TiNb2Zn6 (P6/mmm)

The starting structure is a calculated one from the Alexandria database (agm005792337).

VASP relaxed the cell in r2SCAN, with PBE PAW potentials (Ti_sv, Zn, Nb_sv), a 450 eV cutoff, Gaussian smearing of 0.1 eV. That geometry also served for TM (VASP). A copy was also relaxed with PBEsol (VASP) and the machine-learned potential PET-OMat-S.

Computing times, on virtual CPUs of a shared Intel Xeon server
Method | k-points | One run
r2SCAN (VASP) | 5×5×11 | 3.2 min on 2 CPUs
PBEsol (VASP) | 5×5×11 | 1.8 min on 1 CPU
TM (VASP) | 5×5×11 | 58 min on 1 CPU
PET-OMat-S | n/a | under 1 s on 1 CPU
One run is the wall time to compute the 9-atom cell from scratch, at fixed geometry with those k-points, plus any analysis of its bands, orbitals and charges, which differs between methods.

TM is Tao and Mo's meta-GGA, which comes from an expansion of the density matrix. The density of states is a broadened average over interpolated bands, and can be 20% or more from the value at the Fermi level itself.

The crystal is hexagonal (P6/mmm). Its primitive cell in POSCAR format:
TiNb2Zn6
1.0
7.2983 0 0
-3.6491 6.3205 0
0 0 2.954
Ti Zn Nb
1 6 2
Direct
0 0 0
0.3324 0 0.5
0.6676 0 0.5
0.3324 0.3324 0.5
0.6676 0.6676 0.5
0 0.3324 0.5
0 0.6676 0.5
0.3333 0.6667 0
0.6667 0.3333 0

Property | Method and value
Formation energy (eV/atom) | r2SCAN gives −0.130, PBEsol gives −0.101, PET-OMat-S gives −0.088
Volume per atom (Å³) | r2SCAN gives 15.14, PBEsol gives 14.87, PET-OMat-S gives 15.62
Bulk modulus (GPa) | PBEsol gives 141, PET-OMat-S gives 118
Density of states at E_F (states/eV per atom) | r2SCAN gives 0.48, PBEsol gives 0.59, TM gives 0.54
Shear modulus (GPa) | PBEsol gives 91, PET-OMat-S gives 68
Debye temperature from elasticity (K) | PBEsol gives 460, PET-OMat-S gives 402
Highest phonon at Γ (cm⁻¹) | PBEsol gives 277, PET-OMat-S gives 257

It has no band gap in r2SCAN, and the states at the Fermi level are mainly Nb d and Ti d.

At 0 K, PBEsol finds no imaginary vibration at the zone centre.